Relaxed structures: Hf3GeO

A uniaxial stress strained Hf3GeO along [100]. Positive strain is tensile. Indices refer to the conventional cell of the ordered crystal (Cmcm). The atoms and the rest of the lattice relaxed, so that the only stress is the imposed one.

Hf3GeO (Cmcm), relaxed in PBEsol (GPAW):
{"group": "Cmcm", "cell": {"a": 3.46, "b": 10.881, "c": 8.431}, "sites": [["Ge", "4c", 0, 0.2552, 0.25], ["Hf", "4c", 0, 0.0549, 0.75], ["Hf", "8f", 0, 0.3623, 0.5537], ["O", "4a", 0, 0, 0]]}

Hf3GeO (Cmcm), -2.4% uniaxial strain along [100], relaxed in r2SCAN (VASP):
{"group": "Cmcm", "cell": {"a": 3.384, "b": 11.097, "c": 8.455}, "sites": [["Ge", "4c", 0, 0.2583, 0.25], ["Hf", "4c", 0, 0.0539, 0.75], ["Hf", "8f", 0, 0.36, 0.5543], ["O", "4a", 0, 0, 0]]}

Hf3GeO (Cmcm), -2.4% uniaxial strain along [100], relaxed in PBEsol (GPAW):
{"group": "Cmcm", "cell": {"a": 3.377, "b": 11.022, "c": 8.475}, "sites": [["Ge", "4c", 0, 0.2572, 0.25], ["Hf", "4c", 0, 0.0527, 0.75], ["Hf", "8f", 0, 0.3612, 0.5533], ["O", "4a", 0, 0, 0]]}

Hf3GeO (Cmcm), -1.2% uniaxial strain along [100], relaxed in r2SCAN (VASP):
{"group": "Cmcm", "cell": {"a": 3.425, "b": 11.035, "c": 8.432}, "sites": [["Ge", "4c", 0, 0.2573, 0.25], ["Hf", "4c", 0, 0.0551, 0.75], ["Hf", "8f", 0, 0.3605, 0.5544], ["O", "4a", 0, 0, 0]]}

Hf3GeO (Cmcm), -1.2% uniaxial strain along [100], relaxed in PBEsol (GPAW):
{"group": "Cmcm", "cell": {"a": 3.418, "b": 10.947, "c": 8.451}, "sites": [["Ge", "4c", 0, 0.2563, 0.25], ["Hf", "4c", 0, 0.0539, 0.75], ["Hf", "8f", 0, 0.3618, 0.5535], ["O", "4a", 0, 0, 0]]}

Hf3GeO (Cmcm), +1.2% uniaxial strain along [100], relaxed in r2SCAN (VASP):
{"group": "Cmcm", "cell": {"a": 3.509, "b": 10.912, "c": 8.391}, "sites": [["Ge", "4c", 0, 0.2552, 0.25], ["Hf", "4c", 0, 0.0567, 0.75], ["Hf", "8f", 0, 0.3615, 0.5545], ["O", "4a", 0, 0, 0]]}

Hf3GeO (Cmcm), +1.2% uniaxial strain along [100], relaxed in PBEsol (GPAW):
{"group": "Cmcm", "cell": {"a": 3.501, "b": 10.82, "c": 8.411}, "sites": [["Ge", "4c", 0, 0.2542, 0.25], ["Hf", "4c", 0, 0.0557, 0.75], ["Hf", "8f", 0, 0.3627, 0.5538], ["O", "4a", 0, 0, 0]]}

Hf3GeO (Cmcm), +2.4% uniaxial strain along [100], relaxed in r2SCAN (VASP):
{"group": "Cmcm", "cell": {"a": 3.55, "b": 10.855, "c": 8.371}, "sites": [["Ge", "4c", 0, 0.2542, 0.25], ["Hf", "4c", 0, 0.0574, 0.75], ["Hf", "8f", 0, 0.3619, 0.5546], ["O", "4a", 0, 0, 0]]}

Hf3GeO (Cmcm), +2.4% uniaxial strain along [100], relaxed in PBEsol (GPAW):
{"group": "Cmcm", "cell": {"a": 3.543, "b": 10.757, "c": 8.389}, "sites": [["Ge", "4c", 0, 0.2531, 0.25], ["Hf", "4c", 0, 0.0566, 0.75], ["Hf", "8f", 0, 0.3632, 0.554], ["O", "4a", 0, 0, 0]]}

Hf3GeO (Cmcm), +2.4% uniaxial strain along [100], other dimensions held, relaxed in r2SCAN (VASP):
{"group": "Cmcm", "cell": {"a": 3.55, "b": 10.971, "c": 8.412}, "sites": [["Ge", "4c", 0, 0.2553, 0.25], ["Hf", "4c", 0, 0.0571, 0.75], ["Hf", "8f", 0, 0.3614, 0.5548], ["O", "4a", 0, 0, 0]]}

Hf3GeO (Cmcm), +2.4% uniaxial strain along [100], other dimensions held, relaxed in PBEsol (GPAW):
{"group": "Cmcm", "cell": {"a": 3.543, "b": 10.881, "c": 8.431}, "sites": [["Ge", "4c", 0, 0.2542, 0.25], ["Hf", "4c", 0, 0.0562, 0.75], ["Hf", "8f", 0, 0.3628, 0.5541], ["O", "4a", 0, 0, 0]]}
